Relaxed structures: Hf2CSn

One point defect at a time was put into Hf2CSn: Hf vacancy (site 1 of 2); Hf vacancy (site 2 of 2). The perfect cell has 28 atoms. Its lattice was held, and the atoms relaxed.

Hf2CSn (R3m), relaxed in r2SCAN:
{"group": "R3m", "cell": {"a": 3.317, "c": 21.849}, "sites": [["C", "3a", 0, 0, 0.6115], ["Hf", "3a", 0, 0, 0.0003], ["Hf", "3a", 0, 0, 0.2209], ["Sn", "3a", 0, 0, 0.4431]]}

Hf2CSn (R3m), relaxed in PBEsol:
{"group": "R3m", "cell": {"a": 3.287, "c": 21.774}, "sites": [["C", "3a", 0, 0, 0.6113], ["Hf", "3a", 0, 0, 0.0004], ["Hf", "3a", 0, 0, 0.2208], ["Sn", "3a", 0, 0, 0.4433]]}

A neutral Hf vacancy (site 1 of 2) in Hf2CSn (R3m), 28-atom cell, relaxed in r2SCAN:
{"group": "R3", "cell": {"a": 8.776, "c": 21.849}, "sites": [["C", "3a", 0, 0, 0.3888], ["C", "9b", 0.0483, 0.7993, 0.0571], ["C", "9b", 0.1398, 0.4287, 0.3874], ["Hf", "3a", 0, 0, 0.7784], ["Hf", "9b", 0.0484, 0.8062, 0.6669], ["Hf", "9b", 0.0541, 0.8155, 0.4466], ["Hf", "9b", 0.145, 0.425, 0.0007], ["Hf", "9b", 0.1497, 0.4385, 0.7763], ["Sn", "3a", 0, 0, 0.5569], ["Sn", "9b", 0.044, 0.8064, 0.2229], ["Sn", "9b", 0.1443, 0.4356, 0.5575]]}

A neutral Hf vacancy (site 1 of 2) in Hf2CSn (R3m), 28-atom cell, relaxed in PBEsol:
{"group": "R3", "cell": {"a": 8.696, "c": 21.774}, "sites": [["C", "3a", 0, 0, 0.6111], ["C", "9b", 0.0447, 0.238, 0.279], ["C", "9b", 0.134, 0.7148, 0.6097], ["Hf", "3a", 0, 0, 0.2217], ["Hf", "9b", 0.0449, 0.2294, 0.8903], ["Hf", "9b", 0.053, 0.2416, 0.6662], ["Hf", "9b", 0.1397, 0.7149, 0.9999], ["Hf", "9b", 0.1486, 0.7204, 0.2202], ["Sn", "3a", 0, 0, 0.4432], ["Sn", "9b", 0.0428, 0.2315, 0.109], ["Sn", "9b", 0.1406, 0.7117, 0.4439]]}

A neutral Hf vacancy (site 2 of 2) in Hf2CSn (R3m), 28-atom cell, relaxed in r2SCAN:
{"group": "R3", "cell": {"a": 8.776, "c": 21.849}, "sites": [["C", "3a", 0, 0, 0.8164], ["C", "9b", 0.0431, 0.8044, 0.4848], ["C", "9b", 0.1327, 0.417, 0.8151], ["Hf", "3a", 0, 0, 0.4294], ["Hf", "9b", 0.0464, 0.8168, 0.0983], ["Hf", "9b", 0.0535, 0.8138, 0.8737], ["Hf", "9b", 0.1376, 0.4267, 0.2076], ["Hf", "9b", 0.1486, 0.4278, 0.4272], ["Sn", "3a", 0, 0, 0.9861], ["Sn", "9b", 0.0499, 0.8063, 0.6517], ["Sn", "9b", 0.1466, 0.4317, 0.9846]]}

A neutral Hf vacancy (site 2 of 2) in Hf2CSn (R3m), 28-atom cell, relaxed in PBEsol:
{"group": "R3", "cell": {"a": 8.696, "c": 21.774}, "sites": [["C", "3a", 0, 0, 0.7546], ["C", "9b", 0.0487, 0.2484, 0.4225], ["C", "9b", 0.1385, 0.7105, 0.7532], ["Hf", "3a", 0, 0, 0.1422], ["Hf", "9b", 0.0453, 0.2404, 0.0305], ["Hf", "9b", 0.054, 0.2388, 0.8108], ["Hf", "9b", 0.1463, 0.7198, 0.3643], ["Hf", "9b", 0.1493, 0.7128, 0.1401], ["Sn", "3a", 0, 0, 0.5855], ["Sn", "9b", 0.048, 0.2348, 0.2537], ["Sn", "9b", 0.1407, 0.7171, 0.5864]]}
